Relaxed structures: Ru5Ge

Shear strain was applied to Ru5Ge between [001] and [100]. The strain is the decrease of the right angle between them, in hundredths of a radian. Only the atoms relaxed in the strained cells.

Ru5Ge (Cmmm), relaxed in r2SCAN (VASP):
{"group": "Cmmm", "cell": {"a": 3.776, "b": 11.6, "c": 3.787}, "sites": [["Ge", "2c", 0, 0.5, 0.5], ["Ru", "2a", 0, 0, 0], ["Ru", "4i", 0, 0.3298, 0], ["Ru", "4j", 0, 0.1761, 0.5]]}

Ru5Ge (Cmmm), +1.5% shear strain between [001] and [100], relaxed in r2SCAN (VASP):
{"group": "C2/m", "cell": {"a": 3.776, "b": 11.6, "c": 3.788, "beta": 90.86}, "sites": [["Ge", "2d", 0, 0.5, 0.5], ["Ru", "2a", 0, 0, 0], ["Ru", "4g", 0, 0.3299, 0], ["Ru", "4h", 0, 0.176, 0.5]]}

Ru5Ge (Cmmm), +1.5% shear strain between [001] and [100], relaxed in PBEsol (VASP):
{"group": "C2/m", "cell": {"a": 3.757, "b": 11.53, "c": 3.767, "beta": 90.86}, "sites": [["Ge", "2d", 0, 0.5, 0.5], ["Ru", "2a", 0, 0, 0], ["Ru", "4g", 0, 0.3297, 0], ["Ru", "4h", 0, 0.1757, 0.5]]}

Ru5Ge (Cmmm), +3% shear strain between [001] and [100], relaxed in r2SCAN (VASP):
{"group": "C2/m", "cell": {"a": 3.776, "b": 11.6, "c": 3.788, "beta": 91.72}, "sites": [["Ge", "2d", 0, 0.5, 0.5], ["Ru", "2a", 0, 0, 0], ["Ru", "4g", 0, 0.33, 0], ["Ru", "4h", 0, 0.176, 0.5]]}

Ru5Ge (Cmmm), +3% shear strain between [001] and [100], relaxed in PBEsol (VASP):
{"group": "C2/m", "cell": {"a": 3.757, "b": 11.53, "c": 3.768, "beta": 91.72}, "sites": [["Ge", "2d", 0, 0.5, 0.5], ["Ru", "2a", 0, 0, 0], ["Ru", "4g", 0, 0.3298, 0], ["Ru", "4h", 0, 0.1757, 0.5]]}

Ru5Ge (Cmmm), +4.5% shear strain between [001] and [100], relaxed in r2SCAN (VASP):
{"group": "C2/m", "cell": {"a": 3.777, "b": 11.6, "c": 3.788, "beta": 92.58}, "sites": [["Ge", "2d", 0, 0.5, 0.5], ["Ru", "2a", 0, 0, 0], ["Ru", "4g", 0, 0.3302, 0], ["Ru", "4h", 0, 0.176, 0.5]]}

Ru5Ge (Cmmm), +4.5% shear strain between [001] and [100], relaxed in PBEsol (VASP):
{"group": "C2/m", "cell": {"a": 3.757, "b": 11.53, "c": 3.768, "beta": 92.58}, "sites": [["Ge", "2d", 0, 0.5, 0.5], ["Ru", "2a", 0, 0, 0], ["Ru", "4g", 0, 0.33, 0], ["Ru", "4h", 0, 0.1756, 0.5]]}
